Relaxed structures: Y2Ge3

One point defect at a time was put into Y2Ge3: Ge vacancy (9-fold site); Y vacancy; Y interstitial. The perfect cell has 25 atoms. Its lattice was held, and the atoms relaxed.

Y2Ge3 (Immm), relaxed in PBEsol:
{"group": "Immm", "cell": {"a": 4.011, "b": 6.315, "c": 8.318}, "sites": [["Ge", "2b", 0, 0.5, 0.5], ["Ge", "4g", 0, 0.2997, 0], ["Y", "4i", 0, 0, 0.2749]]}

A neutral Ge vacancy (9-fold site) in Y2Ge3 (Immm), 25-atom cell, relaxed in PBEsol:
24
Lattice="6.0172 -3.1575 -4.159 -6.0172 3.1575 -4.159 8.0229 6.3149 0" pbc="T T T"
Y 6.07 3.053 -6.382
Y 2.135 3.23 -6.425
Y -0.071 0.085 -6.118
Y 3.899 0.061 -6.022
Y 4.019 6.389 -6.035
Ge 6.039 0.71 -4.159
Ge -1.964 1.338 -4.159
Ge 1.894 1.296 -4.159
Ge 10.32 1.362 -4.159
Ge 8.008 2.682 -4.159
Ge 4.111 2.901 -4.159
Ge -4.071 2.971 -4.159
Ge -0.003 3.347 -4.159
Ge 12.022 3.764 -4.159
Ge -2.045 5.109 -4.159
Ge 2.159 5.054 -4.159
Ge 6.057 5.067 -4.159
Ge 9.762 5.062 -4.159
Ge 1.852 7.586 -4.159
Y 3.899 0.061 -2.296
Y 4.019 6.389 -2.283
Y -0.071 0.085 -2.201
Y 6.07 3.053 -1.936
Y 2.135 3.23 -1.894

A neutral Y vacancy in Y2Ge3 (Immm), 25-atom cell, relaxed in PBEsol:
{"group": "C2", "cell": {"a": 13.591, "b": 8.318, "c": 10.21, "beta": 114.11}, "sites": [["Ge", "2b", 0, 0.5009, 0.5], ["Ge", "4c", 0.0201, 0.4986, 0.777], ["Ge", "4c", 0.0767, 0.9996, 0.626], ["Ge", "4c", 0.1098, 0.0042, 0.1779], ["Ge", "4c", 0.1137, 0.004, 0.9252], ["Ge", "4c", 0.1762, 0.4952, 0.0182], ["Ge", "4c", 0.2053, 0.5001, 0.3072], ["Ge", "4c", 0.2212, 0.5005, 0.5849], ["Y", "2a", 0, 0.7182, 0], ["Y", "4c", 0.1, 0.2271, 0.401], ["Y", "4c", 0.101, 0.774, 0.4012], ["Y", "4c", 0.2026, 0.2756, 0.8028], ["Y", "4c", 0.2063, 0.7243, 0.804]]}

A neutral Y interstitial in Y2Ge3 (Immm), 25-atom cell, relaxed in PBEsol:
26
Lattice="6.0172 -3.1575 -4.159 -6.0172 3.1575 -4.159 8.0229 6.3149 0" pbc="T T T"
Ge 6.367 5.267 -8.081
Y 5.347 3.235 -6.077
Y 0.117 -0.041 -5.98
Y 1.815 3.565 -6.003
Y 4.644 6.655 -6.013
Y 3.969 0.177 -5.84
Ge 1.975 6.554 -5.196
Ge 6.113 -1.15 -3.922
Ge 2.039 -0.918 -3.922
Ge 6.037 1.338 -3.922
Ge 9.884 1.407 -3.922
Ge -1.489 1.514 -3.922
Ge 1.319 1.553 -3.922
Ge 3.678 2.313 -3.923
Ge -3.94 2.486 -3.922
Y 8.009 3.38 -3.922
Ge -0.257 4.132 -3.923
Ge 3.56 4.788 -3.922
Ge -2.891 5.03 -3.923
Ge 6.064 5.262 -3.922
Ge 1.977 6.553 -2.647
Y 3.969 0.176 -2.005
Y 0.117 -0.041 -1.865
Y 5.346 3.235 -1.769
Y 1.815 3.565 -1.842
Y 4.646 6.655 -1.83
